Crystal record: SrNiGe (Pnma)

The starting structure is Materials Project mp-1102589.

VASP relaxed the atoms and the lattice in PBE, with PBE PAW potentials (Ni_pv, Ge_d, Sr_sv), a 520 eV cutoff, Gaussian smearing of 0.1 eV and 5×6×2 k-points along the computed cell's own vectors. The spins are collinear and spin–orbit coupling is left out, so no moment has an orbital part. An atom's moment is the part within a sphere round it, so the atoms' moments needn't add up to the cell's.

Computing times, on virtual CPUs of a shared Intel Xeon server
Method | k-points | Work | Runs | Total CPU time
PBE (VASP) | 5×6×2 | 1 cell of 12 atoms, relaxed | 6 | 6.4 h
A total includes any relaxation, mostly from another method's geometry, and further runs for band edges, spin states, other properties or references, whose cells and meshes can differ.

The PBE formation energy is against the pure elements, each relaxed by the same method, and has no fitted corrections. In a test on known compounds, such values lay typically 0.05 eV per atom from measured enthalpies, and over 0.18 in one case of ten. It doesn't show whether the crystal is stable against other compounds.

The crystal is orthorhombic (Pnma). Its 12-atom cell in fractional coordinates:
a, b, c = 5.738, 4.191, 11.403 Å; α, β, γ = 90°, 90°, 90°
Ni 0.0993 0.25 0.9554
Ni 0.5993 0.25 0.5446
Ni 0.9007 0.75 0.0446
Ni 0.4007 0.75 0.4554
Ge 0.3628 0.25 0.3713
Ge 0.8628 0.25 0.1287
Ge 0.6372 0.75 0.6287
Ge 0.1372 0.75 0.8713
Sr 0.1183 0.25 0.6433
Sr 0.6183 0.25 0.8567
Sr 0.8817 0.75 0.3567
Sr 0.3817 0.75 0.1433

Spin moments in μB, in the same order of atoms:
PBE: 0.00 0.00 0.00 0.00 0.00 0.00 0.00 0.00 0.00 0.00 0.00 0.00

Property | Method and value
Net spin moment of the 12-atom cell | PBE gives 0.00 μB
Formation energy | PBE gives −0.515 eV/atom
Volume | PBE gives 22.85 Å³ per atom

In PBE the state given has no atom with a moment of 0.1 μB or more, and no gap or one of under 0.1 eV. Its spins started with sizes of 1.5 μB on Ni. The crystal was first relaxed from a start with parallel spins, and two other patterns of signs were then tried at that geometry. Both ended with much the same moments as the first. An order that wasn't tried may lie lower. The relaxation kept the symmetry of the atoms and their starting spins. Any distortions of under 0.02 Å were then averaged out.

The measured lattice constant b is 4.174 Å at 300 K (Hlukhyy et al., 2012; one of 2 reports), while PBE gives 4.191 Å. The measured lattice constant a is 5.7268 Å at 293 K (Hlukhyy et al., 2013; one of 2 reports), while PBE gives 5.738 Å. The measured lattice constant c is 11.4 Å at 300 K (Hlukhyy et al., 2012; one of 2 reports), while PBE gives 11.403 Å.